Monoclinic PdAuAg6In4 from first principles

PdAuAg6In4 was built from NiAg3In2 (Pm; itself made from Ag by substitution) by replacing 50% of the Ni by Au in an ordered pattern, then replacing Ni by Pd.

How was it computed?
Structure relaxed by PBEsol in the program VASP. Relaxed separately: the machine-learned potential PET-OMat-S.

Computing times, on virtual CPUs of a shared Intel Xeon server
Method | k-points | One run
PBEsol (VASP) | 7×5×5 | 2.7 min on 4 CPUs
r2SCAN (VASP) | 7×5×5 | 7.4 min on 8 CPUs
PET-OMat-S | n/a | under 1 s on 1 CPU
One run is the wall time to compute the 12-atom cell from scratch, at fixed geometry with those k-points, plus any analysis of its bands, orbitals and charges, which differs between methods.

The density of states is a broadened average over interpolated bands, and can be 20% or more from the value at the Fermi level itself.

Where are the atoms?
The crystal is monoclinic (Cm). Its primitive cell in POSCAR format:
PdAuAg6In4
1.0
0.0586 -5.0893 0
4.371 2.5423 -4.8148
4.371 2.5423 4.8148
Au Pd Ag In
1 1 6 4
Direct
0.9953 0.0793 0.5793
0.9802 0.578 0.078
0.009 0.1737 0.17
0.009 0.67 0.6737
0.6566 0.2491 0.7491
0.6482 0.7476 0.2476
0.3489 0.0027 0.0016
0.3489 0.5016 0.5027
0.6964 0.8406 0.846
0.6964 0.346 0.3406
0.3115 0.4125 0.9125
0.2998 0.899 0.399

What is known of its stability?
At 0 K, PET-OMat-S finds no imaginary vibration in a supercell of 24 atoms.

What does the calculation predict?
Formation energy (eV/atom): PBEsol gives −0.141, PET-OMat-S gives −0.126
Volume per atom (Å³): PBEsol gives 17.97, PET-OMat-S gives 19.13
Bulk modulus (GPa): PET-OMat-S gives 79
Density of states within 0.4 eV of E_F (states/eV per atom): PBEsol gives 0.30

It has no band gap in PBEsol.